Relaxed structures: GaAlNSb

In GaAlNSb, every Al atom was replaced by B or In. Each began in the structure of GaAlNSb, and the atoms and the lattice relaxed within its symmetry.

GaAlNSb (R3m), unstable to distortion according to a learned potential, relaxed in rev-vdW-DF2 (VASP):
{"group": "R3m", "cell": {"a": 3.165, "c": 25.462}, "sites": [["Al", "3a", 0, 0, 0.5492], ["Ga", "3a", 0, 0, 0.9851], ["N", "3a", 0, 0, 0.6238], ["Sb", "3a", 0, 0, 0.0919]]}

GaInNSb (R3m), unstable to distortion according to a learned potential, relaxed in rev-vdW-DF2 (VASP):
{"group": "R3m", "cell": {"a": 3.213, "c": 27.034}, "sites": [["Ga", "3a", 0, 0, 0.986], ["In", "3a", 0, 0, 0.5458], ["N", "3a", 0, 0, 0.6301], ["Sb", "3a", 0, 0, 0.088]]}
